GeTaP2Cl (Ima2)

This crystal was modelled from PbTaP2Cl (Ima2; itself made from SrTaNO2 by substitution) by replacing Pb by Ge.

How was it computed?
The geometry is from PBEsol (VASP, 500 eV cutoff) under symmetry constraints. Values from the machine-learned potential PET-OMAD-S follow a separate relaxation.

Computing times, on virtual CPUs of a shared server
Method | k-points | One run
PBEsol (VASP) | 6×6×6 | 3.4 min on 2 CPUs
PET-OMAD-S | n/a | under 1 s on 1 CPU
One run is the wall time to compute the 10-atom cell from scratch, at fixed geometry with those k-points, plus any analysis of its bands, orbitals and charges, which differs between methods.

A machine-learned potential finds that this structure, once disturbed, distorts and gains at least 110 meV per atom. The formation energy's elemental references include orthorhombic P.

Where are the atoms?
data_GeTaP2Cl
_symmetry_space_group_name_H-M 'Ima2'
_symmetry_Int_Tables_number 46
_cell_length_a 9.857
_cell_length_b 6.411
_cell_length_c 6.581
_cell_angle_alpha 90
_cell_angle_beta 90
_cell_angle_gamma 90
loop_
_atom_site_label
_atom_site_fract_x
_atom_site_fract_y
_atom_site_fract_z
P1 0 0 0.2566
P2 0.25 0.6815 0.1193
Cl1 0.25 0.3572 0.4408
Ta1 0.75 0.0013 0.3137
Ge1 0 0 0.6196

Ta has 2 Cl at 2.45 to 2.62 and 4 P at 2.32 to 2.49 Å; Ge has 3 P at 2.39 to 2.73 Å.

What does the calculation predict?
Property | PBEsol | PET-OMAD-S
Formation energy (eV/atom) | −0.193 | −0.179
Volume per atom (Å³) | 20.79 | 21.01

It has no band gap in PBEsol.

What is known of its stability?
At 0 K, PET-OMAD-S finds it unstable, with imaginary vibration at the zone centre (down to 150i cm⁻¹).